Relaxed structures: AuSn4

The outermost plane of Sn on both faces of a (001) film of AuSn4 was replaced by Ag, In or Sb. The film has 15 atoms in its cell. They relaxed, at the in-plane lattice that an earlier step gave it.

A (001) film of AuSn4, about 10 Å thick, relaxed in PBEsol (GPAW):
15
Lattice="6.721 0.0001 0 -3.1314 5.6821 0 0 0 21.7012" pbc="T T F"
Sn -0.001 2.42 6.496
Sn 3.591 3.262 6.496
Au 0 0 7.755
Sn 4.308 1.254 8.573
Sn -0.718 4.428 8.573
Sn 0.782 1.756 9.757
Sn 2.808 3.927 9.757
Au -1.566 2.841 10.851
Sn 4.819 0.277 11.944
Sn -1.23 5.406 11.944
Sn 0.229 2.71 13.128
Sn 3.361 2.972 13.128
Au 0 0 13.946
Sn 4.676 1.294 15.205
Sn -1.086 4.388 15.205

A (001) film of AuSn4, about 10 Å thick, with Ag for the outermost Sn, relaxed in PBEsol (GPAW):
15
Lattice="6.721 0.0001 0 -3.1314 5.6821 0 0 0 21.7203" pbc="T T F"
Ag 0.463 2.54 7.1
Ag 3.127 3.142 7.1
Au 0 0 7.927
Sn 4.327 1.168 8.536
Sn -0.738 4.514 8.536
Sn 0.829 1.766 9.913
Sn 2.761 3.917 9.913
Au -1.566 2.841 10.86
Sn 4.786 0.242 11.807
Sn -1.196 5.44 11.807
Sn 0.291 2.648 13.185
Sn 3.299 3.035 13.185
Au 0 0 13.794
Ag 4.326 0.966 14.621
Ag -0.737 4.717 14.621

A (001) film of AuSn4, about 10 Å thick, with In for the outermost Sn, relaxed in PBEsol (GPAW):
15
Lattice="6.721 0.0001 0 -3.1314 5.6821 0 0 0 21.7203" pbc="T T F"
In 0.363 2.372 6.708
In 3.226 3.31 6.708
Au 0 0 7.959
Sn 4.3 1.212 8.556
Sn -0.71 4.47 8.556
Sn 0.815 1.773 9.936
Sn 2.775 3.909 9.936
Au -1.566 2.841 10.86
Sn 4.787 0.258 11.784
Sn -1.197 5.424 11.784
Sn 0.268 2.695 13.164
Sn 3.321 2.988 13.164
Au 0 0 13.761
In 4.521 0.96 15.012
In -0.932 4.722 15.012

A (001) film of AuSn4, about 10 Å thick, with Sb for the outermost Sn, relaxed in PBEsol (GPAW):
15
Lattice="6.721 0.0001 0 -3.1314 5.6821 0 0 0 21.7203" pbc="T T F"
Sb -0.072 2.476 6.567
Sb 3.661 3.206 6.567
Au 0 0 7.693
Sn 4.291 1.23 8.646
Sn -0.701 4.453 8.646
Sn 0.804 1.712 9.761
Sn 2.786 3.97 9.761
Au -1.566 2.841 10.86
Sn 4.844 0.235 11.959
Sn -1.255 5.448 11.959
Sn 0.259 2.712 13.075
Sn 3.331 2.971 13.075
Au 0 0 14.027
Sb 4.666 1.383 15.153
Sb -1.076 4.299 15.153
